Computed properties of Mg2Cd4Se3Te3 (P3m1)

Mg2Cd4Se3Te3 was built from Mg2Zn4Se3Te3 (P3m1; itself made from ZnTe by substitution) by replacing Zn by Cd.

How was it computed?
GPAW relaxed the cell in PBEsol, with GPAW's PBE PAW data sets, plane waves to 550 eV, Gaussian smearing of 0.02 eV. That geometry also served for the hybrid HSE03 (VASP). A copy was also relaxed with the machine-learned potential MACE-MPA-0+D3(BJ).

Computing times, on virtual CPUs of a shared server
Method | k-points | One run
PBEsol (GPAW) | 7×7×1 | 2.2 min on 2 CPUs
r2SCAN (VASP) | 7×7×1 | not given
HSE03 (VASP) | 4×4×1 | not given
MACE-MPA-0+D3(BJ) | n/a | under 1 s on 1 CPU
One run is the wall time to compute the 12-atom cell from scratch, at fixed geometry with those k-points, plus any analysis of its bands, orbitals and charges, which differs between methods.

Spin-orbit coupling is left out of the properties listed below, though the crystal holds Te.

Where are the atoms?
data_Mg2Cd4Se3Te3
_symmetry_space_group_name_H-M 'P3m1'
_symmetry_Int_Tables_number 156
_cell_length_a 4.418
_cell_length_b 4.418
_cell_length_c 21.609
_cell_angle_alpha 90
_cell_angle_beta 90
_cell_angle_gamma 120
loop_
_atom_site_label
_atom_site_fract_x
_atom_site_fract_y
_atom_site_fract_z
Mg1 0.6667 0.3333 0.991
Mg2 0.3333 0.6667 0.8412
Cd1 0.3333 0.6667 0.1694
Cd2 0.6667 0.3333 0.3274
Cd3 0.3333 0.6667 0.506
Cd4 0.6667 0.3333 0.6643
Se1 0.3333 0.6667 0.2911
Se2 0.3333 0.6667 0.6278
Se3 0.3333 0.6667 0.96
Te1 0.6667 0.3333 0.1203
Te2 0.6667 0.3333 0.4573
Te3 0.6667 0.3333 0.7941

What does the calculation predict?
Method | Band gap (eV) | Formation energy (eV/atom) | Volume per atom (Å³) | Bulk modulus (GPa)
PBEsol | 0.42 | −0.633 | 30.45 | n/a
HSE03 | 1.17 | n/a | n/a | n/a
MACE-MPA-0+D3(BJ) | n/a | −0.634 | 31.17 | 41

In PBEsol the gap is direct; the valence edge is mainly Te p.

What is known of its stability?
At 0 K, MACE-MPA-0+D3(BJ) finds no imaginary vibration in a supercell of 48 atoms.